Tetragonal Mg12Zn2AlGa from first principles

Mg12Zn2AlGa was derived from Mg6InAl (P4/mmm) by replacing In by Zn, then replacing 50% of the Al by Ga in an ordered pattern.

Method
We optimised the atoms and lattice with plane-wave PBEsol in VASP, keeping the symmetry. We then ran the hybrid HSE06 (VASP) on the result. For comparison we relaxed it with the machine-learned potential PET-OMat-S and OFR2 (VASP).

Computing times, on virtual CPUs of a shared Intel Xeon server
Method | k-points | One run
PBEsol (VASP) | 6×6×4 | 3.1 min on 2 CPUs
r2SCAN (VASP) | 6×6×4 | 2.2 min on 8 CPUs
OFR2 (VASP) | 6×6×4 | 2.9 min on 6 CPUs
HSE06 (VASP) | 6×6×4 | 18 min on 16 CPUs
PET-OMat-S | n/a | under 1 s on 1 CPU
One run is the wall time to compute the 16-atom cell from scratch, at fixed geometry with those k-points, plus any analysis of its bands, orbitals and charges, which differs between methods. HSE06 (VASP) takes its exact exchange from every second k-point along each axis.

HSE06 tends to make a metal's bands too wide and its moments too large, so a GGA is often nearer to measurement. OFR2 is an orbital-free form of r2SCAN, made for metals, which takes the density's Laplacian in place of the kinetic energy density. The density of states is a broadened average over interpolated bands, and can be 20% or more from the value at the Fermi level itself.

Structure
The crystal is tetragonal (P4/mmm). Its primitive cell in fractional coordinates:
a, b, c = 6.087, 6.087, 8.637 Å; α, β, γ = 90°, 90°, 90°
Mg 0 0 0
Mg 0.5 0.5 0
Mg 0 0 0.5
Mg 0.5 0.5 0.5
Mg 0.2503 0.7503 0.2481
Mg 0.7497 0.2497 0.2481
Mg 0.2503 0.7503 0.7519
Mg 0.7497 0.2497 0.7519
Mg 0.2503 0.2497 0.2481
Mg 0.7497 0.7503 0.2481
Mg 0.2503 0.2497 0.7519
Mg 0.7497 0.7503 0.7519
Ga 0.5 0 0.5
Al 0 0.5 0.5
Zn 0.5 0 0
Zn 0 0.5 0

Stability
At 0 K, PET-OMat-S finds a vibration that is very soft or unstable.

Properties
Method | Formation energy (eV/atom) | Volume per atom (Å³) | Bulk modulus (GPa) | Density of states within 0.4 eV of E_F (states/eV per atom)
PBEsol | −0.023 | 20.00 | n/a | 0.38
HSE06 | n/a | n/a | n/a | 0.31
PET-OMat-S | −0.025 | 20.52 | 39 | n/a
OFR2 | −0.017 | 19.56 | n/a | 0.37

It has no band gap in PBEsol. It has none in HSE06 either.